Relaxed structures: YMnGe

In YMnGe, one Mn atom in 8 was replaced by Fe, Zn or Mo. All runs used one cell of 24 atoms, in which the atoms and the lattice relaxed.

YMnGe (Pnma), spin-polarized, relaxed in PBEsol:
{"group": "Pnma", "cell": {"a": 6.945, "b": 4.081, "c": 7.815}, "sites": [["Ge", "4c", 0.2205, 0.75, 0.3835], ["Mn", "4c", 0.1399, 0.25, 0.5599], ["Y", "4c", 0.0168, 0.25, 0.1844]]}

Fe substituting for Mn in YMnGe (Pnma), 1 in 8, spin-polarized, relaxed in PBEsol:
24
Lattice="-6.9391 4.0726 -0.0159 6.9391 4.0726 0.0159 -0.0181 -4.0726 -7.7827" pbc="T T T"
Fe -2.51 1.018 -7.325
Mn 4.432 1.018 -7.287
Ge -4.981 1.018 -6.92
Ge 1.934 1.018 -6.87
Y -0.129 -1.009 -6.353
Y -0.129 3.045 -6.353
Y -3.578 3.03 -5.355
Y 3.361 3.078 -5.339
Ge -1.531 1.018 -4.817
Ge 5.403 1.018 -4.777
Mn 0.964 1.018 -4.359
Mn 0.971 5.091 -4.361
Mn -0.985 -1.017 -3.419
Mn -0.985 3.053 -3.419
Ge -5.417 3.054 -3
Ge 1.522 3.055 -2.984
Y -3.354 1.018 -2.46
Y 3.573 1.018 -2.43
Y 0.093 1.018 -1.431
Y 0.101 5.091 -1.429
Ge 4.975 3.04 -0.864
Ge -1.964 3.069 -0.88
Mn -4.46 3.047 -0.488
Mn 2.479 3.061 -0.472

Zn substituting for Mn in YMnGe (Pnma), 1 in 8, spin-polarized, relaxed in PBEsol:
24
Lattice="-6.9397 4.0791 -0.0145 6.9397 4.0791 0.0145 -0.0163 -4.0791 -7.8566" pbc="T T T"
Zn -2.433 1.02 -7.393
Mn 4.394 1.02 -7.372
Ge -5.035 1.02 -6.963
Ge 1.895 1.02 -6.899
Y -0.128 -1.026 -6.398
Y -0.128 3.065 -6.398
Y -3.601 3.036 -5.383
Y 3.338 3.083 -5.369
Ge 5.383 1.02 -4.846
Ge -1.484 1.02 -4.727
Mn 0.997 1.02 -4.407
Mn 0.975 5.099 -4.425
Mn -0.99 -1.062 -3.445
Mn -0.99 3.101 -3.445
Ge -5.422 3.061 -3.039
Ge 1.518 3.058 -3.025
Y -3.38 1.02 -2.513
Y 3.572 1.02 -2.468
Y 0.12 1.02 -1.452
Y 0.136 5.099 -1.456
Ge -1.938 3.012 -0.945
Ge 5.002 3.106 -0.931
Mn -4.468 3.018 -0.498
Mn 2.472 3.101 -0.484

Mo substituting for Mn in YMnGe (Pnma), 1 in 8, spin-polarized, relaxed in PBEsol:
24
Lattice="-6.9763 4.0147 0.0548 6.9763 4.0147 -0.0548 0.0627 -4.0147 -7.9713" pbc="T T T"
Mn 4.501 1.004 -7.569
Mo -2.573 1.004 -7.532
Ge 2.003 1.004 -7.077
Ge -5.083 1.004 -6.862
Y -0.13 -0.965 -6.526
Y -0.13 2.972 -6.526
Y -3.62 3.023 -5.376
Y 3.356 2.999 -5.431
Ge 5.473 1.004 -4.988
Ge -1.54 1.004 -4.947
Mn 0.969 1.004 -4.437
Mn 0.974 5.018 -4.432
Mn -0.917 -0.984 -3.518
Mn -0.917 2.992 -3.518
Ge -5.402 3.014 -2.975
Ge 1.574 3.009 -3.029
Y 3.676 1.004 -2.631
Y -3.319 1.004 -2.527
Y 0.16 5.018 -1.462
Y 0.21 1.004 -1.431
Ge 5.096 3.03 -1.059
Ge -1.88 2.992 -1.004
Mn 2.625 2.934 -0.426
Mn -4.351 3.088 -0.372
